Relaxed structures: ZnSiN2

Films of ZnSiN2 with (11-20) faces were cut to different thicknesses. Each has the bulk's composition, and bare surfaces. Indices refer to the conventional cell of the ordered crystal (R3m). The in-plane lattice was held at the bulk's, and all atoms relaxed.

The (11-20) surface of ZnSiN2 (R3m), 4.6 Å film, relaxed in PBE (VASP):
12
Lattice="5.5249 -0.0006 0 -1.7227 5.0592 0 0 0 16.0597" pbc="T T F"
N -0.569 4.751 6.199
N 2.783 2.112 6.632
Zn -0.917 2.904 6.574
Si 2.534 0.435 6.694
Zn 0.085 0.276 8.03
N 0.265 2.221 8.03
Si 1.883 2.767 8.03
N 1.866 4.644 8.03
Si 2.534 0.435 9.366
N 2.783 2.112 9.428
Zn -0.917 2.904 9.486
N -0.569 4.751 9.86

The (11-20) surface of ZnSiN2 (R3m), 6.1 Å film, relaxed in PBE (VASP):
16
Lattice="5.5249 -0.0006 0 -1.7227 5.0592 0 0 0 17.5895" pbc="T T F"
N -0.571 4.786 6.133
Zn -0.918 2.96 6.591
Si 2.516 0.409 6.752
N 2.824 2.083 6.752
Zn 0.069 0.281 7.896
N 0.238 2.239 8.018
Si 1.836 2.795 7.975
N 1.845 4.653 7.981
Si 2.698 0.266 9.615
N 2.707 2.123 9.609
N -0.623 4.769 9.572
Zn -0.793 2.811 9.694
Si 1.655 2.939 10.837
N 1.963 4.612 10.837
Zn -0.056 0.43 10.998
N 0.29 2.257 11.457

The (11-20) surface of ZnSiN2 (R3m), 7.6 Å film, relaxed in PBE (VASP):
20
Lattice="5.5249 -0.0006 0 -1.7227 5.0592 0 0 0 19.1193" pbc="T T F"
N -0.548 4.794 6.103
Zn -0.922 2.968 6.523
Si 2.515 0.431 6.749
N 2.826 2.098 6.746
Zn 0.076 0.291 7.899
N 0.233 2.24 7.923
Si 1.834 2.778 8.002
N 1.836 4.659 8.049
Si 2.673 0.28 9.56
N 2.654 2.163 9.56
Zn -0.784 2.782 9.56
N -0.641 4.774 9.56
Si 1.834 2.778 11.117
N 1.836 4.659 11.07
Zn 0.076 0.291 11.22
N 0.233 2.24 11.196
Si 2.515 0.431 12.37
N 2.826 2.098 12.373
Zn -0.922 2.968 12.597
N -0.548 4.794 13.016

The (11-20) surface of ZnSiN2 (R3m), 9.2 Å film, relaxed in PBE (VASP):
24
Lattice="5.5249 -0.0006 0 -1.7227 5.0592 0 0 0 20.6491" pbc="T T F"
N -0.531 4.803 6.066
Zn -0.911 2.986 6.518
Si 2.517 0.428 6.758
N 2.844 2.095 6.787
Zn 0.058 0.303 7.837
N 0.236 2.247 7.921
Si 1.833 2.787 8.01
N 1.838 4.658 8.046
N -0.655 4.783 9.471
Si 2.657 0.264 9.573
N 2.664 2.152 9.615
Zn -0.791 2.803 9.551
N 1.802 4.682 11.034
Zn 0.07 0.273 11.098
Si 1.796 2.794 11.077
N 0.206 2.253 11.178
Si 2.694 0.258 12.639
N 2.7 2.128 12.603
N -0.625 4.777 12.728
Zn -0.803 2.832 12.812
Si 1.656 2.958 13.891
N 1.983 4.625 13.862
Zn -0.049 0.456 14.131
N 0.331 2.274 14.583
